Computed properties of Ti4TaC4 (I4/m)

This crystal was derived from Ti4NbC4 (I4/m) by replacing Nb by Ta.

We optimised the atoms and lattice with plane-wave r2SCAN in our DFT code, keeping the symmetry. For comparison we relaxed it with the hybrid HSE06 (our DFT code), PBEsol (our DFT code) and the machine-learned potential MACE-MPA-0.

Computing times, on virtual CPUs of a shared AMD EPYC server
Method | k-points | One run
r2SCAN (our DFT code) | 8×8×8 | 60 s on 1 CPU
r2SCAN (VASP) | 8×8×8 | not given
PBEsol (our DFT code) | 8×8×8 | 28 s on 1 CPU
OFR2 (VASP) | 8×8×8 | not given
r2SCAN+SOC (our DFT code) | 8×8×8 | 1.7 min on 1 CPU
HSE06 (our DFT code) | 8×8×8 | 48 s on 6 CPUs
MACE-MPA-0 | n/a | under 1 s on 1 CPU
One run is the wall time to compute the 9-atom cell from scratch, at fixed geometry with those k-points, plus any analysis of its bands, orbitals and charges, which differs between methods.

The formation energy's elemental references include diamond-cubic C. HSE06 tends to make a metal's bands too wide and its moments too large, so a GGA is often nearer to measurement. The density of states is a broadened average over interpolated bands, and can be 20% or more from the value at the Fermi level itself.

The crystal is tetragonal (I4/m). Its primitive cell in extended XYZ format, in Å:
9
Lattice="-3.4583 3.4583 2.1518 3.4583 -3.4583 2.1518 3.4583 3.4583 -2.1518" pbc="T T T"
C 4.853 0.681 0
C -1.394 2.777 2.152
C 0.681 2.064 0
C 2.777 1.394 2.152
Ti 2.693 1.281 0
Ti 0.766 2.177 2.152
Ti 1.281 4.224 0
Ti 2.177 -0.766 2.152
Ta 0 0 0

Property | r2SCAN | HSE06 | PBEsol | MACE-MPA-0
Formation energy (eV/atom) | −0.952 | −0.949 | −0.857 | −0.825
Volume per atom (Å³) | 11.44 | 11.27 | 11.18 | 11.40
Bulk modulus (GPa) | n/a | n/a | 232 | 251
Density of states at E_F (states/eV per atom) | 0.40 | 0.32 | 0.41 | n/a
Shear modulus (GPa) | n/a | n/a | 163 | 164
Debye temperature from elasticity (K) | n/a | n/a | 714 | 719
Highest phonon at Γ (cm⁻¹) | 678 | 697 | 678 | 668

It has no band gap in r2SCAN, and the states at the Fermi level are mainly Ti d and Ta d. It has none in HSE06 either. The tight-binding model GFN1-xTB disagrees on the volume per atom, giving 10.19 Å³.

At 0 K, r2SCAN finds no imaginary vibration at the zone centre.